Relaxed structures: SrMg4Zn

One point defect at a time was put into SrMg4Zn: Zn vacancy; Sr vacancy; Mg-on-Sr antisite. The perfect cell has 48 atoms. Its lattice was held, and the atoms relaxed.

A neutral Zn vacancy in SrMg4Zn (Pmma), 48-atom cell, relaxed in r2SCAN:
{"group": "Fmm2", "cell": {"a": 17.523, "b": 17.782, "c": 15.755}, "sites": [["Mg", "8c", 0, 0.122, 0.1484], ["Mg", "8c", 0, 0.1311, 0.6494], ["Mg", "8d", 0.113, 0, 0.6177], ["Mg", "8d", 0.1273, 0, 0.1256], ["Mg", "16e", 0.0924, 0.1252, 0.978], ["Mg", "16e", 0.0946, 0.1292, 0.4798], ["Mg", "16e", 0.126, 0.2458, 0.1252], ["Mg", "16e", 0.1552, 0.1253, 0.7708], ["Mg", "16e", 0.1588, 0.1221, 0.2711], ["Mg", "16e", 0.2456, 0.1234, 0.6028], ["Sr", "4a", 0, 0, 0.3342], ["Sr", "4a", 0, 0, 0.8232], ["Sr", "8b", 0.25, 0.25, 0.4264], ["Sr", "8c", 0, 0.2469, 0.324], ["Sr", "8d", 0.2496, 0, 0.9263], ["Zn", "4a", 0, 0, 0.0269], ["Zn", "8b", 0.25, 0.25, 0.2242], ["Zn", "8c", 0, 0.2493, 0.0274], ["Zn", "8d", 0.2429, 0, 0.7203]]}

A neutral Zn vacancy in SrMg4Zn (Pmma), 48-atom cell, relaxed in PBEsol:
{"group": "Fmm2", "cell": {"a": 17.481, "b": 17.648, "c": 15.556}, "sites": [["Mg", "8c", 0, 0.1218, 0.1495], ["Mg", "8c", 0, 0.131, 0.6501], ["Mg", "8d", 0.1123, 0, 0.6167], ["Mg", "8d", 0.1274, 0, 0.1256], ["Mg", "16e", 0.0931, 0.125, 0.976], ["Mg", "16e", 0.095, 0.1291, 0.4776], ["Mg", "16e", 0.1258, 0.2457, 0.1252], ["Mg", "16e", 0.1545, 0.1253, 0.773], ["Mg", "16e", 0.1581, 0.1221, 0.2734], ["Mg", "16e", 0.2457, 0.1234, 0.6019], ["Sr", "4a", 0, 0, 0.3343], ["Sr", "4a", 0, 0, 0.8229], ["Sr", "8b", 0.25, 0.25, 0.4267], ["Sr", "8c", 0, 0.247, 0.3239], ["Sr", "8d", 0.2497, 0, 0.9265], ["Zn", "4a", 0, 0, 0.0266], ["Zn", "8b", 0.25, 0.25, 0.2246], ["Zn", "8c", 0, 0.2491, 0.0269], ["Zn", "8d", 0.2426, 0, 0.7206]]}

A neutral Sr vacancy in SrMg4Zn (Pmma), 48-atom cell, relaxed in r2SCAN:
{"group": "Fmm2", "cell": {"a": 17.523, "b": 17.782, "c": 15.755}, "sites": [["Mg", "8c", 0, 0.1203, 0.1515], ["Mg", "8c", 0, 0.1245, 0.644], ["Mg", "8d", 0.1246, 0, 0.6229], ["Mg", "8d", 0.1268, 0, 0.1239], ["Mg", "16e", 0.0918, 0.1251, 0.9798], ["Mg", "16e", 0.0922, 0.123, 0.4744], ["Mg", "16e", 0.1233, 0.2484, 0.127], ["Mg", "16e", 0.1557, 0.121, 0.274], ["Mg", "16e", 0.1574, 0.1246, 0.7711], ["Mg", "16e", 0.2499, 0.1255, 0.6042], ["Sr", "4a", 0, 0, 0.8225], ["Sr", "8b", 0.25, 0.25, 0.4267], ["Sr", "8c", 0, 0.2482, 0.8229], ["Sr", "8d", 0.2478, 0, 0.9275], ["Zn", "4a", 0, 0, 0.0269], ["Zn", "4a", 0, 0, 0.5222], ["Zn", "8b", 0.25, 0.25, 0.2242], ["Zn", "8c", 0, 0.2487, 0.5247], ["Zn", "8d", 0.2486, 0, 0.7238]]}

A neutral Sr vacancy in SrMg4Zn (Pmma), 48-atom cell, relaxed in PBEsol:
{"group": "Fmm2", "cell": {"a": 17.481, "b": 17.648, "c": 15.556}, "sites": [["Mg", "8c", 0, 0.1192, 0.1536], ["Mg", "8c", 0, 0.1246, 0.645], ["Mg", "8d", 0.1241, 0, 0.6228], ["Mg", "8d", 0.1274, 0, 0.1233], ["Mg", "16e", 0.0925, 0.1252, 0.9778], ["Mg", "16e", 0.0927, 0.1233, 0.4724], ["Mg", "16e", 0.1231, 0.2479, 0.1273], ["Mg", "16e", 0.1551, 0.1208, 0.2756], ["Mg", "16e", 0.1565, 0.1246, 0.7732], ["Mg", "16e", 0.2493, 0.1257, 0.6032], ["Sr", "4a", 0, 0, 0.8225], ["Sr", "8b", 0.25, 0.25, 0.4268], ["Sr", "8c", 0, 0.2481, 0.8227], ["Sr", "8d", 0.2479, 0, 0.9278], ["Zn", "4a", 0, 0, 0.0263], ["Zn", "4a", 0, 0, 0.5201], ["Zn", "8b", 0.25, 0.25, 0.2246], ["Zn", "8c", 0, 0.249, 0.5246], ["Zn", "8d", 0.2482, 0, 0.7241]]}

A neutral Mg-on-Sr antisite in SrMg4Zn (Pmma), 48-atom cell, relaxed in r2SCAN:
{"group": "Fmm2", "cell": {"a": 17.523, "b": 17.782, "c": 15.755}, "sites": [["Mg", "4a", 0, 0, 0.3286], ["Mg", "8c", 0, 0.1191, 0.1526], ["Mg", "8c", 0, 0.1246, 0.6431], ["Mg", "8d", 0.1228, 0, 0.6219], ["Mg", "8d", 0.1255, 0, 0.1268], ["Mg", "16e", 0.0917, 0.1248, 0.9802], ["Mg", "16e", 0.0921, 0.1235, 0.4736], ["Mg", "16e", 0.1238, 0.2479, 0.1265], ["Mg", "16e", 0.1553, 0.1196, 0.2743], ["Mg", "16e", 0.157, 0.1246, 0.7712], ["Mg", "16e", 0.2495, 0.1249, 0.6042], ["Sr", "4a", 0, 0, 0.8224], ["Sr", "8b", 0.25, 0.25, 0.4268], ["Sr", "8c", 0, 0.2499, 0.3222], ["Sr", "8d", 0.2487, 0, 0.9279], ["Zn", "4a", 0, 0, 0.0256], ["Zn", "4a", 0, 0, 0.5151], ["Zn", "8b", 0.25, 0.25, 0.2247], ["Zn", "8c", 0, 0.2494, 0.5251], ["Zn", "8d", 0.2466, 0, 0.723]]}

A neutral Mg-on-Sr antisite in SrMg4Zn (Pmma), 48-atom cell, relaxed in PBEsol:
{"group": "Fmm2", "cell": {"a": 17.481, "b": 17.648, "c": 15.556}, "sites": [["Mg", "4a", 0, 0, 0.3284], ["Mg", "8c", 0, 0.1189, 0.1534], ["Mg", "8c", 0, 0.1247, 0.6444], ["Mg", "8d", 0.1228, 0, 0.622], ["Mg", "8d", 0.126, 0, 0.1259], ["Mg", "16e", 0.0924, 0.1248, 0.9778], ["Mg", "16e", 0.0929, 0.124, 0.4725], ["Mg", "16e", 0.1237, 0.2476, 0.1267], ["Mg", "16e", 0.1549, 0.1201, 0.2757], ["Mg", "16e", 0.1561, 0.1246, 0.7733], ["Mg", "16e", 0.2492, 0.1251, 0.6032], ["Sr", "4a", 0, 0, 0.8222], ["Sr", "8b", 0.25, 0.25, 0.4269], ["Sr", "8c", 0, 0.2499, 0.3221], ["Sr", "8d", 0.2491, 0, 0.928], ["Zn", "4a", 0, 0, 0.0252], ["Zn", "4a", 0, 0, 0.5148], ["Zn", "8b", 0.25, 0.25, 0.2251], ["Zn", "8c", 0, 0.2497, 0.5248], ["Zn", "8d", 0.2468, 0, 0.7236]]}
